Relaxed structures: HfTi3Si2Ge2

Hydrostatic pressure was applied to HfTi3Si2Ge2. The atoms and the lattice relaxed at each pressure.

HfTi3Si2Ge2 (Pm), at 1.5 GPa, relaxed in PBEsol (Quantum ESPRESSO):
{"group": "Pm", "cell": {"a": 5.08, "b": 3.686, "c": 6.619, "beta": 90.41}, "sites": [["Ge", "1a", 0.5474, 0, 0.7846], ["Ge", "1b", 0.0511, 0.5, 0.2074], ["Hf", "1b", 0.5668, 0.5, 0.0764], ["Si", "1a", 0.3474, 0, 0.3081], ["Si", "1b", 0.8569, 0.5, 0.7001], ["Ti", "1a", 0.0692, 0, 0.9227], ["Ti", "1a", 0.8279, 0, 0.4294], ["Ti", "1b", 0.3272, 0.5, 0.5714]]}

HfTi3Si2Ge2 (Pm), at 3 GPa, relaxed in PBEsol (Quantum ESPRESSO):
{"group": "Pm", "cell": {"a": 5.065, "b": 3.675, "c": 6.594, "beta": 90.42}, "sites": [["Ge", "1a", 0.5476, 0, 0.7845], ["Ge", "1b", 0.0511, 0.5, 0.2074], ["Hf", "1b", 0.5668, 0.5, 0.0764], ["Si", "1a", 0.3472, 0, 0.3081], ["Si", "1b", 0.8569, 0.5, 0.7001], ["Ti", "1a", 0.0694, 0, 0.9226], ["Ti", "1a", 0.8279, 0, 0.4292], ["Ti", "1b", 0.3271, 0.5, 0.5715]]}

HfTi3Si2Ge2 (Pm), at 4.5 GPa, relaxed in PBEsol (Quantum ESPRESSO):
{"group": "Pm", "cell": {"a": 5.05, "b": 3.664, "c": 6.572, "beta": 90.41}, "sites": [["Ge", "1a", 0.5474, 0, 0.7843], ["Ge", "1b", 0.0513, 0.5, 0.2076], ["Hf", "1b", 0.567, 0.5, 0.0764], ["Si", "1a", 0.3472, 0, 0.3082], ["Si", "1b", 0.8568, 0.5, 0.7001], ["Ti", "1a", 0.0693, 0, 0.9226], ["Ti", "1a", 0.8279, 0, 0.4291], ["Ti", "1b", 0.327, 0.5, 0.5716]]}

HfTi3Si2Ge2 (Pm), at 6 GPa, relaxed in PBEsol (Quantum ESPRESSO):
{"group": "Pm", "cell": {"a": 5.037, "b": 3.654, "c": 6.549, "beta": 90.43}, "sites": [["Ge", "1a", 0.5477, 0, 0.7843], ["Ge", "1b", 0.0513, 0.5, 0.2075], ["Hf", "1b", 0.5669, 0.5, 0.0765], ["Si", "1a", 0.347, 0, 0.3082], ["Si", "1b", 0.8568, 0.5, 0.7001], ["Ti", "1a", 0.0695, 0, 0.9226], ["Ti", "1a", 0.8278, 0, 0.429], ["Ti", "1b", 0.3269, 0.5, 0.5718]]}
